Computed properties of CdMn2Te3 (P3m1)

The starting structure is that of MnTe (P6_3/mmc), with 1/3 of the Mn replaced by Cd in one ordered arrangement.

PBE: plane-wave DFT (VASP), gave the structure
MACE-MPA-0: machine-learned potential, relaxed for itself
r2SCAN: meta-GGA DFT (VASP), at the PBE geometry

Computing times, on virtual CPUs of a shared server
Method | k-points | One run
PBE (VASP) | 9×9×2 | 3.6 min on 12 CPUs
r2SCAN (VASP) | 9×9×2 | 23 min on 8 CPUs
HSE06 (VASP) | 5×5×1 | 24 min on 16 CPUs
MACE-MPA-0 | n/a | under 1 s on 1 CPU
One run is the wall time to compute the 12-atom cell from scratch, at fixed geometry with those k-points, plus any analysis of its bands, orbitals and charges, which differs between methods.

To within 0.02 Å, the relaxed crystal has the higher symmetry P-6m2. In a test of crystals so near a higher symmetry, about one in twenty had stopped over 1 meV per atom short of its minimum. The density of states is a broadened average over interpolated bands, and can be 20% or more from the value at the Fermi level itself. The formation energy's elemental references include antiferromagnetic fcc Mn. Bulk CdMn2Te3 was computed with one antiparallel order, which can lower its symmetry. At its relaxed geometry under PBE, the parallel order ends about 130 meV per magnetic atom higher, and no other order was tried.

The crystal is trigonal (P3m1). Its primitive cell in extended XYZ format, in Å:
12
Lattice="0 3.6271 2.0941 0 -3.6271 2.0941 20.1537 0 0" pbc="T T T"
Mn 14.832 0 0
Mn 5.321 0 0
Mn 8.501 0 0
Mn 11.655 0 0
Cd 18.329 0 0
Cd 1.824 0 0
Te 16.414 -1.209 2.094
Te 20.153 1.209 2.094
Te 3.739 -1.209 2.094
Te 6.915 1.209 2.094
Te 10.078 -1.209 2.094
Te 13.239 1.209 2.094

Formation energy (eV/atom): PBE gives −0.173, MACE-MPA-0 gives −0.193
Volume per atom (Å³): PBE gives 25.51, MACE-MPA-0 gives 26.13
Bulk modulus (GPa): MACE-MPA-0 gives 41
Density of states within 0.4 eV of E_F (states/eV per atom): PBE gives 0.30, r2SCAN gives 0.11

It has no band gap in PBE, and the states at the Fermi level are mainly Te p and Mn d.

At 0 K, MACE-MPA-0 finds no imaginary vibration in a supercell of 48 atoms.